Relaxed structures: BAl3Sb2As2

In BAl3Sb2As2, a fraction x of the Al atoms was replaced by In. Every composition used one cell of 8 atoms with 3 of these sites, and the atoms and the lattice relaxed.

BAl3Sb2As2 (Amm2), relaxed in r2SCAN (VASP):
{"group": "Amm2", "cell": {"a": 4.03, "b": 8.067, "c": 11.531}, "sites": [["Al", "2a", 0, 0, 0.0145], ["Al", "4e", 0.5, 0.2464, 0.7391], ["As", "4d", 0, 0.2247, 0.6155], ["B", "2a", 0, 0, 0.5072], ["Sb", "2b", 0.5, 0, 0.3905], ["Sb", "2b", 0.5, 0, 0.8787]]}

BAl2InSb2As2 (Amm2), relaxed in PBEsol (VASP):
{"group": "Amm2", "cell": {"a": 4.06, "b": 8.269, "c": 11.614}, "sites": [["Al", "4e", 0.5, 0.2454, 0.7384], ["As", "4d", 0, 0.2095, 0.6178], ["B", "2a", 0, 0, 0.5051], ["In", "2a", 0, 0, 0.0226], ["Sb", "2b", 0.5, 0, 0.3883], ["Sb", "2b", 0.5, 0, 0.8715]]}

BAlIn2Sb2As2 (Amm2), relaxed in PBEsol (VASP):
{"group": "Amm2", "cell": {"a": 4.164, "b": 8.211, "c": 11.965}, "sites": [["Al", "2a", 0, 0, 0.0126], ["As", "4d", 0, 0.2227, 0.6061], ["B", "2a", 0, 0, 0.5078], ["In", "4e", 0.5, 0.25, 0.2394], ["Sb", "2b", 0.5, 0, 0.4012], ["Sb", "2b", 0.5, 0, 0.8874]]}

BIn3Sb2As2 (Amm2), relaxed in PBEsol (VASP):
{"group": "Amm2", "cell": {"a": 4.222, "b": 8.435, "c": 12.102}, "sites": [["As", "4d", 0, 0.2109, 0.6095], ["B", "2a", 0, 0, 0.5078], ["In", "2a", 0, 0, 0.0166], ["In", "4e", 0.5, 0.2498, 0.7393], ["Sb", "2b", 0.5, 0, 0.3993], ["Sb", "2b", 0.5, 0, 0.8787]]}
